Relaxed structures: CdGeAs4P2

Hydrostatic pressure was applied to CdGeAs4P2. The atoms and the lattice relaxed at each pressure.

CdGeAs4P2 (P-6m2), unstable to distortion according to a learned potential, relaxed in PBEsol (GPAW):
{"group": "P-6m2", "cell": {"a": 3.6, "c": 13.302}, "sites": [["As", "2h", "1/3", "2/3", 0.1279], ["As", "2i", "2/3", "1/3", 0.3507], ["Cd", "1d", "1/3", "2/3", 0.5], ["Ge", "1e", "2/3", "1/3", 0], ["P", "2g", 0, 0, 0.2439]]}

CdGeAs4P2 (P-6m2), at 3 GPa, relaxed in PBEsol (GPAW):
{"group": "P-6m2", "cell": {"a": 3.558, "c": 13.156}, "sites": [["As", "2h", "1/3", "2/3", 0.1285], ["As", "2i", "2/3", "1/3", 0.352], ["Cd", "1d", "1/3", "2/3", 0.5], ["Ge", "1e", "2/3", "1/3", 0], ["P", "2g", 0, 0, 0.2441]]}

CdGeAs4P2 (P-6m2), at 6 GPa, relaxed in PBEsol (GPAW):
{"group": "P-6m2", "cell": {"a": 3.521, "c": 13.038}, "sites": [["As", "2h", "1/3", "2/3", 0.1289], ["As", "2i", "2/3", "1/3", 0.3529], ["Cd", "1d", "1/3", "2/3", 0.5], ["Ge", "1e", "2/3", "1/3", 0], ["P", "2g", 0, 0, 0.2443]]}

CdGeAs4P2 (P-6m2), at 12 GPa, relaxed in PBEsol (GPAW):
{"group": "P-6m2", "cell": {"a": 3.461, "c": 12.859}, "sites": [["As", "2h", "1/3", "2/3", 0.1291], ["As", "2i", "2/3", "1/3", 0.3536], ["Cd", "1d", "1/3", "2/3", 0.5], ["Ge", "1e", "2/3", "1/3", 0], ["P", "2g", 0, 0, 0.2443]]}
